Crystal record: EuCa2Sn4 (Immm)

This crystal was built from BaCa2Sn4 (Immm) by replacing Ba by Eu.

Method
Structure relaxed by PBEsol in our DFT code. Also run on that structure: BLYP+U (VASP; U = 6 eV on Eu f). Relaxed separately: the hybrid HSE06 (our DFT code).

Computing times, on virtual CPUs of a shared AMD EPYC server
Method | k-points | One run
PBEsol (our DFT code) | 8×8×8 | 2.5 min on 1 CPU
BLYP+U (VASP) | 8×8×8 | not given
r2SCAN (our DFT code) | 8×8×8 | 85 s on 2 CPUs
HSE06 (our DFT code) | 7×7×7 | 84 s on 16 CPUs
One run is the wall time to compute the 7-atom cell from scratch, at fixed geometry with those k-points, plus any analysis of its bands, orbitals and charges, which differs between methods.

PBEsol: Without U the 4f levels lie too near the Fermi level. HSE06: An open 4f shell can settle in one of several states, which need not be the lowest. BLYP+U: An open 4f shell can settle in one of several states. HSE06 tends to make a metal's bands too wide and its moments too large, so a GGA is often nearer to measurement. The density of states is a broadened average over interpolated bands, and can be 20% or more from the value at the Fermi level itself. Bulk EuCa2Sn4 was computed with parallel spins. At its relaxed geometry under PBEsol, the lower of two antiparallel starts ends within 15 meV per magnetic atom, so the true order is left open.

Properties
Formation energy (eV/atom): PBEsol gives −0.604, HSE06 gives −0.569
Spin moment per atom (μB): PBEsol gives 1.00, HSE06 gives 1.01, BLYP+U gives 1.01
Volume per atom (Å³): PBEsol gives 29.56, HSE06 gives 31.34
Bulk modulus (GPa): PBEsol gives 40, HSE06 gives 37
Density of states at E_F (states/eV per atom): PBEsol gives 0.65, HSE06 gives 0.37, BLYP+U gives 0.46
Shear modulus (GPa): PBEsol gives 18, HSE06 gives 16

It has no band gap in PBEsol. It has none in HSE06 either.

Stability
At 0 K, PBEsol finds no imaginary vibration at the zone centre.

Structure
Orthorhombic, Immm (No. 71), with a = 4.393 Å, b = 4.626 Å, c = 20.365 Å
Ca 4j (1/2, 0, 0.1832)
Sn 4i (0, 0, 0.4302), 4j (0, 1/2, 0.1601)
Eu 2a (0, 0, 0)